Relaxed structures: Pt2PdNi5

The amount of Co in Pt2PdNi5 was varied, by putting it in place of one Ni atom (site 4 of 5) in cells of 32 and 8 atoms. In each cell the atoms and the lattice relaxed.

Co substituting for Ni (site 4 of 5) in Pt2PdNi5 (R3m), 5% Co, spin-polarized, relaxed in PBEsol:
{"group": "R3m", "cell": {"a": 5.266, "c": 49.539}, "sites": [["Co", "3a", 0, 0, 0.7477], ["Ni", "3a", 0, 0, 0.2523], ["Ni", "3a", 0, 0, 0.3766], ["Ni", "3a", 0, 0, 0.4998], ["Ni", "3a", 0, 0, 0.6236], ["Ni", "9b", 0, 0.5, 0.4997], ["Ni", "9b", 0.0016, 0.5008, 0.3767], ["Ni", "9b", 0.1668, 0.3335, 0.5857], ["Ni", "9b", 0.1668, 0.3336, 0.0812], ["Ni", "9b", 0.1671, 0.3341, 0.9569], ["Pd", "3a", 0, 0, 0.1239], ["Pd", "9b", 0.1668, 0.3336, 0.4572], ["Pt", "3a", 0, 0, 0], ["Pt", "3a", 0, 0, 0.8759], ["Pt", "9b", 0, 0.5, 0.0001], ["Pt", "9b", 0, 0.5, 0.8759]]}

Co substituting for Ni (site 4 of 5) in Pt2PdNi5 (R3m), 20% Co, spin-polarized, relaxed in PBEsol:
8
Lattice="-2.6285 0 0 1.3143 -2.2764 0 1.3143 0.7588 16.567" pbc="T T T"
Pt 0 0 0.003
Ni -1.314 -0.759 2.15
Ni 0 -1.518 4.027
Pt 0 0 6.164
Ni 1.314 -0.759 8.293
Pd 0 -1.518 10.409
Co 0 0 12.53
Ni 1.314 -0.759 14.408
